Relaxed structures: Ag

In pure Ag, one Ag atom in 27 was replaced by Cd or Sn. All runs used one cell of 27 atoms, in which the atoms and the lattice relaxed.

Cd substituting for Ag in Ag (Fm-3m), 1 in 27, relaxed in PBE (VASP):
{"group": "Fm-3m", "cell": {"a": 12.47}, "sites": [["Ag", "24e", 0, 0, 0.3332], ["Ag", "32f", 0.1667, 0.1667, 0.3333], ["Ag", "48h", 0, 0.1673, 0.1673], ["Cd", "4a", 0, 0, 0]]}

Cd substituting for Ag in Ag (Fm-3m), 1 in 27, relaxed in BLYP (SIESTA):
{"group": "Fm-3m", "cell": {"a": 12.814}, "sites": [["Ag", "24e", 0, 0, 0.3332], ["Ag", "32f", 0.1667, 0.1667, 0.3333], ["Ag", "48h", 0, 0.1673, 0.1673], ["Cd", "4a", 0, 0, 0]]}

Sn substituting for Ag in Ag (Fm-3m), 1 in 27, relaxed in PBE (VASP):
{"group": "Fm-3m", "cell": {"a": 12.487}, "sites": [["Ag", "24e", 0, 0, 0.3341], ["Ag", "32f", 0.1667, 0.1667, 0.3333], ["Ag", "48h", 0, 0.1683, 0.1683], ["Sn", "4a", 0, 0, 0]]}

Sn substituting for Ag in Ag (Fm-3m), 1 in 27, relaxed in BLYP (SIESTA):
{"group": "Fm-3m", "cell": {"a": 12.846}, "sites": [["Ag", "24e", 0, 0, 0.3338], ["Ag", "32f", 0.1667, 0.1667, 0.3333], ["Ag", "48h", 0, 0.169, 0.169], ["Sn", "4a", 0, 0, 0]]}
